Relaxed structures: TaMoSSe3

The amount of Cl in strained TaMoSSe3 was varied, by putting it in place of one Se atom (site 1 of 3) in cells of 24 and 12 atoms. In each cell the atoms and the lattice normal to the strained plane relaxed.

TaMoSSe3 (P3m1), under +1% of biaxial strain in the (0001) plane, relaxed in PBE+D3(BJ) (VASP):
{"group": "P3m1", "cell": {"a": 3.354, "c": 12.453}, "sites": [["Mo", "1b", "1/3", "2/3", 0.7474], ["S", "1b", "1/3", "2/3", 0.3804], ["Se", "1b", "1/3", "2/3", 0.1194], ["Se", "1c", "2/3", "1/3", 0.6152], ["Se", "1c", "2/3", "1/3", 0.8796], ["Ta", "1c", "2/3", "1/3", 0.2581]]}

Cl substituting for Se (site 1 of 3) in TaMoSSe3 (P3m1), under +1% of biaxial strain in the (0001) plane, 8.33% Cl, relaxed in PBE+D3(BJ) (VASP):
{"group": "P3m1", "cell": {"a": 6.709, "c": 12.5}, "sites": [["Cl", "1a", 0, 0, 0.1312], ["Mo", "1a", 0, 0, 0.7466], ["Mo", "3d", 0.0001, 0.5001, 0.7468], ["S", "1a", 0, 0, 0.3743], ["S", "3d", 0.5007, 0.0014, 0.3817], ["Se", "1c", "2/3", "1/3", 0.6152], ["Se", "1c", "2/3", "1/3", 0.8785], ["Se", "3d", 0.1665, 0.333, 0.8786], ["Se", "3d", 0.1667, 0.3333, 0.6149], ["Se", "3d", 0.5006, 0.0012, 0.1182], ["Ta", "1c", "2/3", "1/3", 0.2575], ["Ta", "3d", 0.1741, 0.3482, 0.2587]]}

Cl substituting for Se (site 1 of 3) in TaMoSSe3 (P3m1), under +1% of biaxial strain in the (0001) plane, 16.7% Cl, relaxed in PBE+D3(BJ) (VASP):
12
Lattice="-1.6772 2.9049 0 -1.6772 -2.9049 0 0 0 24.9258" pbc="T T T"
Cl -1.677 -0.968 1.544
Ta -1.677 0.968 3.196
S -1.677 -0.968 4.715
Se -1.677 0.968 7.661
Mo -1.677 -0.968 9.304
Se -1.677 0.968 10.956
Se -1.677 -0.968 13.959
Ta -1.677 0.968 15.685
S -1.677 -0.968 17.209
Se -1.677 0.968 20.124
Mo -1.677 -0.968 21.778
Se -1.677 0.968 23.422
